Crystal record: Sc3InGaN5 (R3m)

Sc3InGaN5 was derived from Sc3In2N5 (R-3m; itself made from ScN by substitution) by replacing 50% of the In by Ga in an ordered pattern.

Method
Structure relaxed by LDA in a DFT program. Also run on that structure: the hybrid HSEsol. Relaxed separately: the machine-learned potential SevenNet-0.

Computing times, on virtual CPUs of a shared Intel Xeon (Granite Rapids) server
Method | k-points | One run
LDA | 9×9×9 | 1.8 min on 1 CPU
r2SCAN | 9×9×9 | 1.7 min on 1 CPU
HSEsol | 5×5×5 | 2.8 min on 2 CPUs
SevenNet-0 | n/a | under 1 s on 1 CPU
One run is the wall time to compute the 10-atom cell from scratch, at fixed geometry with those k-points, plus any analysis of its bands, orbitals and charges, which differs between methods.

The HSEsol k-mesh misses a band edge, which was reached by a step of 0.30 eV along the LDA bands.

Structure
The crystal is trigonal (R3m). Its primitive cell in JSON:
{"lattice_angstrom": [[1.5739, 0.9087, 12.567], [-1.5739, 0.9087, 12.567], [0.0, -1.8174, 12.567]], "species": ["N", "N", "N", "N", "N", "Sc", "Sc", "Sc", "Ga", "In"], "fractional": [[0.4023, 0.4023, 0.4023], [0.7972, 0.7972, 0.7972], [0.1963, 0.1963, 0.1963], [0.6021, 0.6021, 0.6021], [0.0021, 0.0021, 0.0021], [0.7027, 0.7027, 0.7027], [0.4969, 0.4969, 0.4969], [0.3014, 0.3014, 0.3014], [0.0997, 0.0997, 0.0997], [0.8993, 0.8993, 0.8993]]}

Properties
Band gap (eV): LDA gives 1.01, HSEsol gives 2.18
Formation energy (eV/atom): LDA gives −1.396, SevenNet-0 gives −1.115
Volume per atom (Å³): LDA gives 10.78, SevenNet-0 gives 11.37
Mean static permittivity: LDA gives 43.6

In LDA the gap is indirect; the valence edge is mainly N p; the conduction edge is mainly Sc d.

Stability
At 0 K, LDA finds no imaginary vibration at the zone centre. Its LDA energy of mixing from Sc3In2N5 and Sc3Ga2N5 in the R-3m structure is +11 meV/atom.